Relaxed structures: Si2CGe

One point defect at a time was put into Si2CGe: Ge vacancy (site 1 of 2); C-on-Ge antisite (site 1 of 2). The perfect cell has 32 atoms. Its lattice was held, and the atoms relaxed.

Si2CGe (R3m), relaxed in PBE (GPAW):
{"group": "R3m", "cell": {"a": 3.452, "c": 35.866}, "sites": [["C", "3a", 0, 0, 0.6807], ["C", "3a", 0, 0, 0.9455], ["Ge", "3a", 0, 0, 0.1967], ["Ge", "3a", 0, 0, 0.4324], ["Si", "3a", 0, 0, 0.2641], ["Si", "3a", 0, 0, 0.4983], ["Si", "3a", 0, 0, 0.7337], ["Si", "3a", 0, 0, 0.9987]]}

A neutral Ge vacancy (site 1 of 2) in Si2CGe (R3m), 32-atom cell, relaxed in PBE (GPAW):
{"group": "R3m", "cell": {"a": 6.904, "c": 35.866}, "sites": [["C", "3a", 0, 0, 0.6823], ["C", "3a", 0, 0, 0.9468], ["C", "9b", 0.1669, 0.3339, 0.2795], ["C", "9b", 0.1692, 0.3383, 0.0157], ["Ge", "3a", 0, 0, 0.1954], ["Ge", "9b", 0.0323, 0.5162, 0.1958], ["Ge", "9b", 0.177, 0.3541, 0.7647], ["Si", "3a", 0, 0, 0.0014], ["Si", "3a", 0, 0, 0.2634], ["Si", "3a", 0, 0, 0.4841], ["Si", "3a", 0, 0, 0.7356], ["Si", "9b", 0.0013, 0.5007, 0.2639], ["Si", "9b", 0.0026, 0.5013, 0.9995], ["Si", "9b", 0.014, 0.507, 0.4982], ["Si", "9b", 0.2085, 0.4169, 0.0689]]}

A neutral C-on-Ge antisite (site 1 of 2) in Si2CGe (R3m), 32-atom cell, relaxed in PBE (GPAW):
{"group": "R3m", "cell": {"a": 6.904, "c": 35.866}, "sites": [["C", "3a", 0, 0, 0.4173], ["C", "3a", 0, 0, 0.682], ["C", "3a", 0, 0, 0.9474], ["C", "9b", 0.0006, 0.5003, 0.6832], ["C", "9b", 0.0015, 0.5008, 0.9469], ["Ge", "3a", 0, 0, 0.1945], ["Ge", "9b", 0.0617, 0.5308, 0.1965], ["Ge", "9b", 0.1688, 0.3375, 0.7678], ["Si", "3a", 0, 0, 0.0006], ["Si", "3a", 0, 0, 0.2633], ["Si", "3a", 0, 0, 0.4723], ["Si", "3a", 0, 0, 0.735], ["Si", "9b", 0.0006, 0.5003, 0.9998], ["Si", "9b", 0.026, 0.513, 0.5013], ["Si", "9b", 0.1677, 0.3355, 0.5974], ["Si", "9b", 0.1826, 0.3651, 0.0696]]}
